Trigonal Ge2Si9C5 from first principles

The starting structure is that of Si (Fd-3m), with 5/16 of the Si replaced by C and 1/8 of the Si replaced by Ge in one ordered arrangement.

VASP relaxed the cell in r2SCAN, with PBE PAW potentials (C, Si, Ge_d), a 520 eV cutoff, Gaussian smearing of 0.1 eV. A copy was also relaxed with PBEsol (VASP) and the machine-learned potential PET-OMAD-S.

Computing times, on virtual CPUs of a shared Intel Xeon server
Method | k-points | One run
r2SCAN (VASP) | 11×11×11 | 4 min on 16 CPUs
PBEsol (VASP) | 11×11×11 | 4 min on 8 CPUs
PET-OMAD-S | n/a | under 1 s on 1 CPU
One run is the wall time to compute the 16-atom cell from scratch, at fixed geometry with those k-points, plus any analysis of its bands, orbitals and charges, which differs between methods.

A machine-learned potential finds that this structure, once disturbed, distorts and gains at least 217 meV per atom. The formation energy's elemental references include diamond-cubic C. The density of states is a broadened average over interpolated bands, and can be 20% or more from the value at the Fermi level itself.

Trigonal, R3m (No. 160, hexagonal axes), with a = 3.435 Å, c = 68.577 Å
C 3a (0, 0, 0.5899), 3a (0, 0, 0.8465), 3a (0, 0, 0.1866), 3a (0, 0, 0.0603), 3a (0, 0, 0.6912)
Si 3a (0, 0, 0.9675), 3a (0, 0, 0.3155), 3a (0, 0, 0.2138), 3a (0, 0, 0.5623), 3a (0, 0, 0.4712), 3a (0, 0, 0.8193), 3a (0, 0, 0.0879), 3a (0, 0, 0.7187), 3a (0, 0, 0.3496)
Ge 3a (0, 0, 0.9326), 3a (0, 0, 0.4371)

At 0 K, PET-OMAD-S finds it unstable against strain. In r2SCAN it is unstable against its elements.

Property | r2SCAN | PBEsol | PET-OMAD-S
Formation energy (eV/atom) | 0.598 | 0.594 | 0.556
Volume per atom (Å³) | 14.60 | 14.23 | 14.26
Density of states within 0.4 eV of E_F (states/eV per atom) | 0.16 | 0.23 | n/a

It has no band gap in r2SCAN.